Relaxed structures: Fe2Co2Ge

Films of Fe2Co2Ge with (0001) faces were cut to different thicknesses. Each has the bulk's composition, and bare surfaces. Indices refer to the conventional cell of the ordered crystal (R-3m). The in-plane lattice was held at the bulk's, and all atoms relaxed.

Fe2Co2Ge (R-3m), spin-polarized, relaxed in PBEsol:
{"group": "R-3m", "cell": {"a": 3.953, "c": 12.375}, "sites": [["Co", "6c", 0, 0, 0.3989], ["Fe", "6c", 0, 0, 0.1995], ["Ge", "3a", 0, 0, 0]]}

The (0001) surface of Fe2Co2Ge (R-3m), 4.1 Å film, spin-polarized, relaxed in r2SCAN:
5
Lattice="4.0058 0 0 -2.0029 3.4691 0 0 0 16.3131" pbc="T T F"
Fe 0 0 6.599
Co 0 2.313 7.411
Ge 2.003 1.156 8.157
Co 0 0 8.902
Fe 0 2.313 9.714

The (0001) surface of Fe2Co2Ge (R-3m), 4.1 Å film, spin-polarized, relaxed in PBEsol:
5
Lattice="3.9532 0 0 -1.9766 3.4236 0 0 0 16.3131" pbc="T T F"
Fe 0 0 6.615
Co 0 2.282 7.402
Ge 1.977 1.141 8.157
Co 0 0 8.911
Fe 0 2.282 9.698

The (0001) surface of Fe2Co2Ge (R-3m), 8.2 Å film, spin-polarized, relaxed in r2SCAN:
10
Lattice="4.0058 0 0 -2.0029 3.4691 0 0 0 20.4381" pbc="T T F"
Fe 0 0 6.674
Co 0 2.313 7.43
Ge 2.003 1.156 7.925
Co 0 0 9.007
Fe 0 2.313 9.81
Fe 2.003 1.156 10.629
Co 0 0 11.431
Ge 0 2.313 12.513
Co 2.003 1.156 13.009
Fe 0 0 13.764

The (0001) surface of Fe2Co2Ge (R-3m), 8.2 Å film, spin-polarized, relaxed in PBEsol:
10
Lattice="3.9532 0 0 -1.9766 3.4236 0 0 0 20.4381" pbc="T T F"
Fe 0 0 6.691
Co 0 2.282 7.465
Ge 1.977 1.141 7.98
Co 0 0 9.004
Fe 0 2.282 9.871
Fe 1.977 1.141 10.567
Co 0 0 11.434
Ge 0 2.282 12.458
Co 1.977 1.141 12.973
Fe 0 0 13.747

The (0001) surface of Fe2Co2Ge (R-3m), 12.4 Å film, spin-polarized, relaxed in r2SCAN:
15
Lattice="4.0058 0 0 -2.0029 3.4691 0 0 0 24.563" pbc="T T F"
Fe 0 0 6.633
Co 0 2.313 7.395
Ge 2.003 1.156 7.883
Co 0 0 8.978
Fe 0 2.313 9.759
Fe 2.003 1.156 10.643
Co 0 0 11.439
Ge 0 2.313 12.282
Co 2.003 1.156 13.124
Fe 0 0 13.92
Fe 0 2.313 14.804
Co 2.003 1.156 15.585
Ge 0 0 16.68
Co 0 2.313 17.168
Fe 2.003 1.156 17.93

The (0001) surface of Fe2Co2Ge (R-3m), 12.4 Å film, spin-polarized, relaxed in PBEsol:
15
Lattice="3.9532 0 0 -1.9766 3.4236 0 0 0 24.563" pbc="T T F"
Fe 0 0 6.69
Co 0 2.282 7.446
Ge 1.977 1.141 7.991
Co 0 0 9.012
Fe 0 2.282 9.841
Fe 1.977 1.141 10.595
Co 0 0 11.486
Ge 0 2.282 12.282
Co 1.977 1.141 13.077
Fe 0 0 13.968
Fe 0 2.282 14.722
Co 1.977 1.141 15.551
Ge 0 0 16.572
Co 0 2.282 17.117
Fe 1.977 1.141 17.873
